Relaxed structures: GaS

Sheets with different numbers of (0001) layers were taken from layered GaS, stacked as in the bulk. Each sheet stands free in vacuum, and its atoms and in-plane lattice relaxed.

A sheet of GaS (R3m), 4 layers, relaxed in PBE+D3(BJ) (VASP):
16
Lattice="3.5881 0 0 -1.794 3.1074 0 0 0 40.6467" pbc="T T F"
S 1.794 1.036 6.501
Ga 0 0 7.596
Ga 0 0 10.045
S 1.794 1.036 11.134
S 0 2.072 14.184
Ga 1.794 1.036 15.273
Ga 1.794 1.036 17.72
S 0 2.072 18.808
S 0 0 21.839
Ga 0 2.072 22.927
Ga 0 2.072 25.374
S 0 0 26.462
S 1.794 1.036 29.513
Ga 0 0 30.603
Ga 0 0 33.052
S 1.794 1.036 34.147
